Relaxed structures: W3MoSe6Te2

In W3MoSe6Te2, one W atom in 9 (site 1 of 3) was replaced by Cr, Nb or Sb. All runs used one cell of 36 atoms, in which the atoms and the lattice relaxed.

W3MoSe6Te2 (P3m1), relaxed in rev-vdW-DF2 (VASP):
{"group": "P3m1", "cell": {"a": 3.36, "c": 26.651}, "sites": [["Mo", "1a", 0, 0, 0.1305], ["Se", "1a", 0, 0, 0.3109], ["Se", "1a", 0, 0, 0.436], ["Se", "1a", 0, 0, 0.8114], ["Se", "1b", "1/3", "2/3", 0.0683], ["Se", "1b", "1/3", "2/3", 0.1927], ["Se", "1b", "1/3", "2/3", 0.5543], ["Te", "1a", 0, 0, 0.945], ["Te", "1b", "1/3", "2/3", 0.6879], ["W", "1a", 0, 0, 0.6163], ["W", "1b", "1/3", "2/3", 0.3734], ["W", "1b", "1/3", "2/3", 0.8735]]}

Cr substituting for W (site 1 of 3) in W3MoSe6Te2 (P3m1), 1 in 9, relaxed in rev-vdW-DF2 (VASP) (doubtful):
{"group": "P31m", "cell": {"a": 5.81, "c": 26.582}, "sites": [["Cr", "1a", 0, 0, 0.6168], ["Mo", "1a", 0, 0, 0.1305], ["Mo", "2b", "1/3", "2/3", 0.1305], ["Se", "1a", 0, 0, 0.3116], ["Se", "1a", 0, 0, 0.4369], ["Se", "1a", 0, 0, 0.8105], ["Se", "2b", "1/3", "2/3", 0.3115], ["Se", "2b", "1/3", "2/3", 0.4372], ["Se", "2b", "1/3", "2/3", 0.8103], ["Se", "3c", 0, 0.3208, 0.5559], ["Se", "3c", 0, 0.3333, 0.193], ["Se", "3c", 0, "1/3", 0.0681], ["Te", "1a", 0, 0, 0.9444], ["Te", "2b", "1/3", "2/3", 0.9445], ["Te", "3c", 0, 0.3246, 0.6861], ["W", "2b", "1/3", "2/3", 0.6157], ["W", "3c", 0, 0.3336, 0.3743], ["W", "3c", 0, 0.3338, 0.8727]]}

Nb substituting for W (site 1 of 3) in W3MoSe6Te2 (P3m1), 1 in 9, relaxed in rev-vdW-DF2 (VASP):
{"group": "P31m", "cell": {"a": 5.845, "c": 26.526}, "sites": [["Mo", "1a", 0, 0, 0.8692], ["Mo", "2b", "1/3", "2/3", 0.8692], ["Nb", "1a", 0, 0, 0.3857], ["Se", "1a", 0, 0, 0.189], ["Se", "1a", 0, 0, 0.5627], ["Se", "1a", 0, 0, 0.688], ["Se", "2b", "1/3", "2/3", 0.1889], ["Se", "2b", "1/3", "2/3", 0.5627], ["Se", "2b", "1/3", "2/3", 0.688], ["Se", "3c", 0, 0.6605, 0.4474], ["Se", "3c", 0, 0.6667, 0.8068], ["Se", "3c", 0, 0.6667, 0.9315], ["Te", "1a", 0, 0, 0.0552], ["Te", "2b", "1/3", "2/3", 0.0552], ["Te", "3c", 0, 0.6633, 0.3129], ["W", "2b", "1/3", "2/3", 0.3853], ["W", "3c", 0, 0.6667, 0.6253], ["W", "3c", 0, 0.6667, 0.1268]]}

Sb substituting for W (site 1 of 3) in W3MoSe6Te2 (P3m1), 1 in 9, relaxed in rev-vdW-DF2 (VASP):
{"group": "P31m", "cell": {"a": 5.855, "c": 26.909}, "sites": [["Mo", "1a", 0, 0, 0.8694], ["Mo", "2b", "1/3", "2/3", 0.8694], ["Sb", "1a", 0, 0, 0.3973], ["Se", "1a", 0, 0, 0.1842], ["Se", "1a", 0, 0, 0.5672], ["Se", "1a", 0, 0, 0.691], ["Se", "2b", "1/3", "2/3", 0.1841], ["Se", "2b", "1/3", "2/3", 0.5678], ["Se", "2b", "1/3", "2/3", 0.6909], ["Se", "3c", 0, 0.6176, 0.4498], ["Se", "3c", 0, 0.6667, 0.808], ["Se", "3c", 0, 0.6667, 0.9307], ["Te", "1a", 0, 0, 0.0525], ["Te", "2b", "1/3", "2/3", 0.0524], ["Te", "3c", 0, 0.6585, 0.308], ["W", "2b", "1/3", "2/3", 0.3814], ["W", "3c", 0, 0.6665, 0.123], ["W", "3c", 0, 0.6673, 0.6293]]}
